Computed properties of ScHf2N (Cmmm)

ScHf2N was built from ScTi2N (Cmmm) by replacing Ti by Hf.

How was it computed?
r2SCAN: meta-GGA DFT, gave the structure
HSE06: hybrid DFT, relaxed for itself

Computing times, on virtual CPUs of a shared AMD EPYC server
Method | k-points | One run
r2SCAN | 9×9×12 | 45 s on 1 CPU
r2SCAN+SOC | 9×9×12 | 53 s on 2 CPUs
HSE06 | 7×7×10 | 47 s on 4 CPUs
One run is the wall time to compute the 4-atom cell from scratch, at fixed geometry with those k-points, plus any analysis of its bands, orbitals and charges, which differs between methods.

The plasma energy is the unscreened one, from the bands' slopes on the Fermi surface, which was sampled on a fine grid of its own, and not on the k-mesh. It is not the plasmon's energy, which is shifted by transitions between bands. Among metals that have been measured, Drude fits to optical data mostly come within 10% of such values for simple and noble metals. They are up to about 40% lower for transition metals and their compounds, and lower still for strongly correlated ones. The mean over directions is a root mean square. Spin-orbit coupling can matter with Hf: in tests on metals with 5d elements, it lowered the plasma energy by 5% typically and 17% at most. The resistivity is only the part that phonons cause in a perfect, ordered crystal, by the Boltzmann equation with harmonic phonons and no thermal expansion. In tests, half of 74 compounds measured 1.1 to 2 times r2SCAN's value, or 1.2 to 2.1 times PBEsol's, in part from their defects. A quarter measured more, carbides often several times as much, and a few about a third less than was computed. Spin-orbit coupling is left out, and can matter with Hf: in tests with Ta, W, Re, Ir and Pt, leaving it out put the resistivity 4 to 36% low. The mean over directions is the inverse of the mean conductivity, and is near a polycrystal's value. HSE06 tends to make a metal's bands too wide and its moments too large, so a GGA is often nearer to measurement.

Where are the atoms?
{"space_group": "Cmmm (No. 65)", "abc_angstrom": [4.781, 9.296, 3.193], "angles": [90, 90, 90], "sites": [["N", "2b", 0, 0.5, 0], ["Sc", "2a", 0, 0, 0], ["Hf", "4j", 0, 0.3412, 0.5]]}

What does the calculation predict?
Formation energy (eV/atom): r2SCAN gives −0.979, HSE06 gives −0.913
Volume per atom (Å³): r2SCAN gives 17.74, HSE06 gives 17.86
Resistivity from phonons at 300 K (mean over directions), in μΩ cm: r2SCAN gives 28.5
Drude plasma energy (mean over directions), in eV: r2SCAN gives 4.12

It has no band gap in r2SCAN, and the states at the Fermi level are mainly Hf d and Sc d. It has none in HSE06 either.

What is known of its stability?
At 0 K, r2SCAN finds no imaginary vibration in a supercell of 144 atoms.